Relaxed structures: Zn2SeTe

Biaxial strain was applied to Zn2SeTe in the (001) plane. Positive strain is tensile. The atoms and the rest of the lattice relaxed, so that the only stress is the imposed one.

Zn2SeTe (P-4m2), relaxed in r2SCAN+D4 (VASP):
{"group": "P-4m2", "cell": {"a": 4.157, "c": 5.855}, "sites": [["Se", "1b", 0.5, 0.5, 0], ["Te", "1d", 0, 0, 0.5], ["Zn", "2g", 0, 0.5, 0.7683]]}

Zn2SeTe (P-4m2), -1.2% biaxial strain in the (001) plane, relaxed in PBEsol (Quantum ESPRESSO):
{"group": "P-4m2", "cell": {"a": 4.096, "c": 5.917}, "sites": [["Se", "1b", 0.5, 0.5, 0], ["Te", "1d", 0, 0, 0.5], ["Zn", "2g", 0, 0.5, 0.7688]]}

Zn2SeTe (P-4m2), -1.2% biaxial strain in the (001) plane, relaxed in PBE (GPAW):
{"group": "P-4m2", "cell": {"a": 4.165, "c": 6.016}, "sites": [["Se", "1b", 0.5, 0.5, 0], ["Te", "1d", 0, 0, 0.5], ["Zn", "2g", 0, 0.5, 0.7672]]}

Zn2SeTe (P-4m2), -1.2% biaxial strain in the (001) plane, relaxed in r2SCAN+D4 (VASP):
{"group": "P-4m2", "cell": {"a": 4.107, "c": 5.937}, "sites": [["Se", "1b", 0.5, 0.5, 0], ["Te", "1d", 0, 0, 0.5], ["Zn", "2g", 0, 0.5, 0.7679]]}

Zn2SeTe (P-4m2), -2.4% biaxial strain in the (001) plane, relaxed in PBEsol (Quantum ESPRESSO):
{"group": "P-4m2", "cell": {"a": 4.046, "c": 5.998}, "sites": [["Se", "1b", 0.5, 0.5, 0], ["Te", "1d", 0, 0, 0.5], ["Zn", "2g", 0, 0.5, 0.7687]]}

Zn2SeTe (P-4m2), -2.4% biaxial strain in the (001) plane, relaxed in PBE (GPAW):
{"group": "P-4m2", "cell": {"a": 4.115, "c": 6.093}, "sites": [["Se", "1b", 0.5, 0.5, 0], ["Te", "1d", 0, 0, 0.5], ["Zn", "2g", 0, 0.5, 0.7671]]}

Zn2SeTe (P-4m2), -2.4% biaxial strain in the (001) plane, relaxed in r2SCAN+D4 (VASP):
{"group": "P-4m2", "cell": {"a": 4.057, "c": 6.014}, "sites": [["Se", "1b", 0.5, 0.5, 0], ["Te", "1d", 0, 0, 0.5], ["Zn", "2g", 0, 0.5, 0.768]]}

Zn2SeTe (P-4m2), -3.6% biaxial strain in the (001) plane, relaxed in PBEsol (Quantum ESPRESSO):
{"group": "P-4m2", "cell": {"a": 3.996, "c": 6.078}, "sites": [["Se", "1b", 0.5, 0.5, 0], ["Te", "1d", 0, 0, 0.5], ["Zn", "2g", 0, 0.5, 0.7685]]}

Zn2SeTe (P-4m2), -3.6% biaxial strain in the (001) plane, relaxed in PBE (GPAW):
{"group": "P-4m2", "cell": {"a": 4.064, "c": 6.17}, "sites": [["Se", "1b", 0.5, 0.5, 0], ["Te", "1d", 0, 0, 0.5], ["Zn", "2g", 0, 0.5, 0.767]]}

Zn2SeTe (P-4m2), -3.6% biaxial strain in the (001) plane, relaxed in r2SCAN+D4 (VASP):
{"group": "P-4m2", "cell": {"a": 4.007, "c": 6.092}, "sites": [["Se", "1b", 0.5, 0.5, 0], ["Te", "1d", 0, 0, 0.5], ["Zn", "2g", 0, 0.5, 0.7681]]}

Zn2SeTe (P-4m2), -3.6% biaxial strain in the (001) plane, other dimensions held, relaxed in PBEsol (Quantum ESPRESSO):
{"group": "P-4m2", "cell": {"a": 3.996, "c": 5.834}, "sites": [["Se", "1b", 0.5, 0.5, 0], ["Te", "1d", 0, 0, 0.5], ["Zn", "2g", 0, 0.5, 0.7698]]}

Zn2SeTe (P-4m2), -3.6% biaxial strain in the (001) plane, other dimensions held, relaxed in PBE (GPAW):
{"group": "P-4m2", "cell": {"a": 4.064, "c": 5.938}, "sites": [["Se", "1b", 0.5, 0.5, 0], ["Te", "1d", 0, 0, 0.5], ["Zn", "2g", 0, 0.5, 0.7678]]}

Zn2SeTe (P-4m2), -3.6% biaxial strain in the (001) plane, other dimensions held, relaxed in r2SCAN+D4 (VASP):
{"group": "P-4m2", "cell": {"a": 4.007, "c": 5.856}, "sites": [["Se", "1b", 0.5, 0.5, 0], ["Te", "1d", 0, 0, 0.5], ["Zn", "2g", 0, 0.5, 0.7688]]}
